Crystal record: InGaOSe2 (Cc)

InGaOSe2 was built from In2SSe2 (I41md) by replacing 50% of the In by Ga in an ordered pattern, then replacing S by O.

PBEsol: plane-wave DFT (our DFT code), gave the structure
HSE06: hybrid DFT (our DFT code), at the PBEsol geometry

Computing times, on virtual CPUs of a shared AMD EPYC server
Method | k-points | One run
PBEsol (our DFT code) | 5×5×5 | 3 min on 1 CPU
r2SCAN (our DFT code) | 5×5×5 | 2.1 min on 1 CPU
mTASK (VASP) | 5×5×5 | not given
HSE06 (our DFT code) | 3×3×3 | 2.2 min on 2 CPUs
DSH (VASP) | 3×3×3 | not given
One run is the wall time to compute the 10-atom cell from scratch, at fixed geometry with those k-points, plus any analysis of its bands, orbitals and charges, which differs between methods. One run of DSH (VASP) leaves out the run for its permittivity.

The cell's proportions changed by 33% as it relaxed.

The crystal is monoclinic (Cc). Its primitive cell in JSON:
{"lattice_angstrom": [[-3.5001, 3.5001, 5.8425], [3.9945, -3.9945, 6.4577], [2.6078, 3.1021, -6.1501]], "species": ["O", "O", "Se", "Se", "Se", "Se", "Ga", "Ga", "In", "In"], "fractional": [[0.7042, 0.7254, 0.0787], [0.3755, 0.8967, 0.4213], [0.4199, 0.1022, 0.1313], [0.0386, 0.2209, 0.3687], [0.0016, 0.2981, 0.8984], [0.8532, 0.6497, 0.6016], [0.2232, 0.9592, 0.1883], [0.7848, 0.0209, 0.3117], [0.7336, 0.9976, 0.7435], [0.7401, 0.5041, 0.7565]]}

Method | Band gap (eV) | Formation energy (eV/atom) | Volume per atom (Å³) | Mean static permittivity
PBEsol | 1.38 | −0.760 | 26.23 | 9.8
HSE06 | 2.38 | n/a | n/a | n/a

In PBEsol the gap is direct; the valence edge is mainly Se p. The hybrid DSH in the program VASP disagrees on the band gap, giving 3.09 eV. Local-orbital LDA in the program CP2K has no result, as its relaxation didn't settle in 14 steps. The machine-learned potential PET-MAD-S 1.6+D3(BJ) has no result, as it relaxes the crystal to another structure.

At 0 K, PBEsol finds no imaginary vibration at the zone centre.